Relaxed structures: CuAg7O4

Biaxial strain was applied to CuAg7O4 in the (10-10) plane. Positive strain is tensile. The atoms and the rest of the lattice relaxed, so that the only stress is the imposed one.

CuAg7O4 (R-3m), -2% biaxial strain in the (10-10) plane, relaxed in PBE (VASP):
{"group": "C2/m", "cell": {"a": 10.722, "b": 6.859, "c": 6.465, "beta": 116.8}, "sites": [["Ag", "2a", 0, 0, 0], ["Ag", "2c", 0, 0, 0.5], ["Ag", "2d", 0, 0.5, 0.5], ["Ag", "4e", 0.25, 0.25, 0], ["Ag", "4f", 0.25, 0.25, 0.5], ["Cu", "2b", 0, 0.5, 0], ["O", "4i", 0.1201, 0.5, 0.8692], ["O", "4i", 0.1353, 0, 0.3532]]}

CuAg7O4 (R-3m), -1% biaxial strain in the (10-10) plane, relaxed in PBE (VASP):
{"group": "C2/m", "cell": {"a": 10.789, "b": 6.929, "c": 6.461, "beta": 118.09}, "sites": [["Ag", "2a", 0, 0, 0], ["Ag", "2c", 0, 0, 0.5], ["Ag", "2d", 0, 0.5, 0.5], ["Ag", "4e", 0.25, 0.25, 0], ["Ag", "4f", 0.25, 0.25, 0.5], ["Cu", "2b", 0, 0.5, 0], ["O", "4i", 0.1208, 0.5, 0.8738], ["O", "4i", 0.1358, 0, 0.3583]]}

CuAg7O4 (R-3m), +1% biaxial strain in the (10-10) plane, relaxed in PBE (VASP):
{"group": "C2/m", "cell": {"a": 10.914, "b": 7.069, "c": 6.459, "beta": 120.75}, "sites": [["Ag", "2a", 0, 0, 0], ["Ag", "2c", 0, 0, 0.5], ["Ag", "2d", 0, 0.5, 0.5], ["Ag", "4e", 0.25, 0.25, 0], ["Ag", "4f", 0.25, 0.25, 0.5], ["Cu", "2b", 0, 0.5, 0], ["O", "4i", 0.1223, 0.5, 0.8832], ["O", "4i", 0.1371, 0, 0.3691]]}

CuAg7O4 (R-3m), +2% biaxial strain in the (10-10) plane, relaxed in PBE (VASP):
{"group": "C2/m", "cell": {"a": 10.972, "b": 7.139, "c": 6.463, "beta": 122.12}, "sites": [["Ag", "2a", 0, 0, 0], ["Ag", "2c", 0, 0, 0.5], ["Ag", "2d", 0, 0.5, 0.5], ["Ag", "4e", 0.25, 0.25, 0], ["Ag", "4f", 0.25, 0.25, 0.5], ["Cu", "2b", 0, 0.5, 0], ["O", "4i", 0.1232, 0.5, 0.8881], ["O", "4i", 0.1379, 0, 0.3749]]}

CuAg7O4 (R-3m), +2% biaxial strain in the (10-10) plane, other dimensions held, relaxed in PBE (VASP):
{"group": "C2/m", "cell": {"a": 11.042, "b": 7.139, "c": 6.536, "beta": 120.35}, "sites": [["Ag", "2a", 0, 0, 0], ["Ag", "2c", 0, 0, 0.5], ["Ag", "2d", 0, 0.5, 0.5], ["Ag", "4e", 0.25, 0.25, 0], ["Ag", "4f", 0.25, 0.25, 0.5], ["Cu", "2b", 0, 0.5, 0], ["O", "4i", 0.1213, 0.5, 0.8824], ["O", "4i", 0.1362, 0, 0.368]]}
